AuSbTe2 (R-3m)

The starting structure is that of GeTe (R3m), with Ge replaced by equal parts of Au and Sb in one ordered arrangement.

Method
We optimised the atoms and lattice with plane-wave PBE in VASP, keeping the symmetry. For comparison we relaxed it with the machine-learned potential MACE-MPA-0.

Computing times, on virtual CPUs of a shared server
Method | k-points | One run
PBE (VASP) | 10×10×5 | 76 s on 1 CPU
MACE-MPA-0 | n/a | under 1 s on 1 CPU
One run is the wall time to compute the 4-atom cell from scratch, at fixed geometry with those k-points, plus any analysis of its bands, orbitals and charges, which differs between methods.

A machine-learned potential finds that this structure, once disturbed, distorts and gains at least 29 meV per atom. The density of states is a broadened average over interpolated bands, and can be 20% or more from the value at the Fermi level itself. The Fermi velocity is from interpolated bands, which at times puts it 10 to 20% too low.

Properties
Method | Formation energy (eV/atom) | Volume per atom (Å³) | Density of states at E_F (states/eV per atom) | Mean Fermi velocity (10⁵ m/s)
PBE | −0.060 | 27.80 | 0.37 | 9.1
MACE-MPA-0 | −0.086 | 28.07 | n/a | n/a

It has no band gap in PBE. With 13×13×7 k-points in place of 10×10×5, PBE gives a mean Fermi velocity of 10.6 × 10⁵ m/s.

Stability
At 0 K, MACE-MPA-0 finds it unstable, with imaginary vibration in a supercell of 16 atoms (down to 37i cm⁻¹).

Structure
The crystal is trigonal (R-3m). Its primitive cell in extended XYZ format, in Å:
4
Lattice="3.7253 -2.1513 -0.0851 3.7253 2.1513 -0.0851 -2.3251 0 6.9901" pbc="T T T"
Sb 0.105 0 0.034
Te 0.221 0 5.092
Te 5.115 0 1.796
Au 2.668 0 3.444